Relaxed structures: CoPbH3

Biaxial strain was applied to CoPbH3 in the (010) plane. Positive strain is tensile. Indices refer to the conventional cell of the ordered crystal (Cmcm). The atoms and the rest of the lattice relaxed, so that the only stress is the imposed one.

CoPbH3 (Cmcm), -1.2% biaxial strain in the (010) plane, relaxed in rVV10 (doubtful):
{"group": "Cmcm", "cell": {"a": 3.261, "b": 14.139, "c": 5.012}, "sites": [["Co", "4c", 0, 0.0576, 0.25], ["H", "4c", 0, 0.4381, 0.75], ["H", "8f", 0, 0.1667, 0.1608], ["Pb", "4c", 0, 0.3886, 0.25]]}

CoPbH3 (Cmcm), +1.2% biaxial strain in the (010) plane, relaxed in rVV10 (doubtful):
{"group": "Cmcm", "cell": {"a": 3.34, "b": 13.924, "c": 5.134}, "sites": [["Co", "4c", 0, 0.0611, 0.25], ["H", "4c", 0, 0.4336, 0.75], ["H", "8f", 0, 0.1715, 0.1623], ["Pb", "4c", 0, 0.3927, 0.25]]}

CoPbH3 (Cmcm), +2.4% biaxial strain in the (010) plane, relaxed in rVV10 (doubtful):
{"group": "Cmcm", "cell": {"a": 3.38, "b": 13.853, "c": 5.195}, "sites": [["Co", "4c", 0, 0.0617, 0.25], ["H", "4c", 0, 0.4327, 0.75], ["H", "8f", 0, 0.1725, 0.1631], ["Pb", "4c", 0, 0.3939, 0.25]]}

CoPbH3 (Cmcm), +2.4% biaxial strain in the (010) plane, other dimensions held, relaxed in rVV10 (doubtful):
{"group": "Cmcm", "cell": {"a": 3.38, "b": 14.008, "c": 5.195}, "sites": [["Co", "4c", 0, 0.061, 0.25], ["H", "4c", 0, 0.4336, 0.75], ["H", "8f", 0, 0.1708, 0.1634], ["Pb", "4c", 0, 0.3945, 0.25]]}
